Ir4Al5Ge (Cmmm)

Ir4Al5Ge was derived from Ru2Al3 (I4/mmm) by replacing 16.7% of the Al by Ge in an ordered pattern, then replacing Ru by Ir.

Method
r2SCAN: meta-GGA DFT (VASP), gave the structure
PBEsol: plane-wave DFT (GPAW), relaxed for itself
PET-OMAD-S: machine-learned potential, relaxed for itself

Computing times, on virtual CPUs of a shared Intel Xeon server
Method | k-points | One run
r2SCAN (VASP) | 7×7×7 | not given
r2SCAN (GPAW) | 7×7×7 | 2.7 min on 8 CPUs
PBEsol (GPAW) | 7×7×7 | 3.1 min on 2 CPUs
LAK (VASP) | 7×7×7 | not given
rMS-RPBEl (VASP) | 7×7×7 | not given
PET-OMAD-S | n/a | under 1 s on 1 CPU
One run is the wall time to compute the 10-atom cell from scratch, at fixed geometry with those k-points, plus any analysis of its bands, orbitals and charges, which differs between methods.

A machine-learned potential finds that this structure, once disturbed, distorts and gains at least 61 meV per atom. The density of states is a broadened average over interpolated bands, and can be 20% or more from the value at the Fermi level itself.

Structure
The crystal is orthorhombic, Cmmm (No. 65), with a = 4.537 Å, b = 13.691 Å, c = 4.540 Å. Its sites are Ge 2a (0, 0, 0); Al 2c (0, 1/2, 1/2), 4i (0, 0.1969, 0), 4j (0, 0.3039, 1/2); Ir 4i (0, 0.3925, 0), 4j (0, 0.1077, 1/2).

Properties
Property | Method and value
Formation energy (eV/atom) | r2SCAN gives −0.639, PBEsol gives −0.563, PET-OMAD-S gives −0.586
Volume per atom (Å³) | r2SCAN gives 14.10, PBEsol gives 14.08, PET-OMAD-S gives 14.07
Density of states at E_F (states/eV per atom) | r2SCAN gives 0.48, PBEsol gives 0.52

It has no band gap in r2SCAN, and the states at the Fermi level are mainly Ir d.

Stability
At 0 K, PET-OMAD-S finds it unstable against strain.